Crystal record: ZnCrSi (C2)

This crystal was built from PbCrSi (C2; itself made from CrSi2 by substitution) by replacing Pb by Zn.

Method
Structure relaxed by PBEsol in the program VASP. Relaxed separately: the machine-learned potential SevenNet-l3i5.

Computing times, on virtual CPUs of a shared server
Method | k-points | One run
PBEsol (VASP) | 7×7×5 | 3.8 min on 8 CPUs
SevenNet-l3i5 | n/a | under 1 s on 1 CPU
One run is the wall time to compute the 9-atom cell from scratch, at fixed geometry with those k-points, plus any analysis of its bands, orbitals and charges, which differs between methods.

The cell's proportions changed by 53% as it relaxed. The density of states is a broadened average over interpolated bands, and can be 20% or more from the value at the Fermi level itself. The spins were started parallel, and another order may lie lower.

Properties
Property | Method and value
Formation energy (eV/atom) | PBEsol gives 0.032, SevenNet-l3i5 gives −0.010
Spin moment per atom (μB) | PBEsol gives 0.25
Volume per atom (Å³) | PBEsol gives 12.52, SevenNet-l3i5 gives 13.22
Bulk modulus (GPa) | SevenNet-l3i5 gives 123
Density of states at E_F (states/eV per atom) | PBEsol gives 0.85

It has no band gap in PBEsol, and the states at the Fermi level are mainly Cr d. Local-orbital PBE in the program CP2K has no result, as it didn't converge within the allowed steps.

Stability
At 0 K, SevenNet-l3i5 finds no imaginary vibration in a supercell of 72 atoms. In PBEsol it is unstable against its elements.

Structure
The crystal is monoclinic (C2). Its primitive cell in POSCAR format:
ZnCrSi
1.0
2.2874 -3.9315 -0.0236
2.2874 3.9315 -0.0236
-0.0886 0 6.2643
Si Cr Zn
3 3 3
Direct
0.6508 0.8134 0.6723
0.1866 0.3492 0.3277
0.8159 0.1841 0
0.9997 0.4698 0.6715
0.4809 0.5191 0
0.5302 0.0003 0.3285
0.849 0.6635 0.3411
0.1505 0.8495 0
0.3365 0.151 0.6589